Relaxed structures: Al3GaSb4

One point defect at a time was put into Al3GaSb4: Al vacancy; Sb-on-Al antisite. The perfect cell has 32 atoms. Its lattice was held, and the atoms relaxed.

A neutral Al vacancy in Al3GaSb4 (P-43m), 32-atom cell, relaxed in PBEsol (VASP):
{"group": "I-42m", "cell": {"a": 12.311, "c": 12.311}, "sites": [["Al", "2b", 0, 0, 0.5], ["Al", "4c", 0, 0.5, 0], ["Al", "16j", 0.0032, 0.2444, 0.2404], ["Ga", "8i", 0.2488, 0.2488, 0.0045], ["Sb", "8i", 0.1123, 0.1123, 0.1009], ["Sb", "8i", 0.1244, 0.1244, 0.6292], ["Sb", "16j", 0.1248, 0.3707, 0.3736]]}

A neutral Sb-on-Al antisite in Al3GaSb4 (P-43m), 32-atom cell, relaxed in PBEsol (VASP):
{"group": "I-42m", "cell": {"a": 12.311, "c": 12.311}, "sites": [["Al", "2b", 0, 0, 0.5], ["Al", "4c", 0, 0.5, 0], ["Al", "16j", 0.0013, 0.2528, 0.7476], ["Ga", "8i", 0.2465, 0.2465, 0.4983], ["Sb", "2a", 0, 0, 0], ["Sb", "8i", 0.1239, 0.1239, 0.6249], ["Sb", "8i", 0.1379, 0.1379, 0.1362], ["Sb", "16j", 0.1245, 0.375, 0.8763]]}
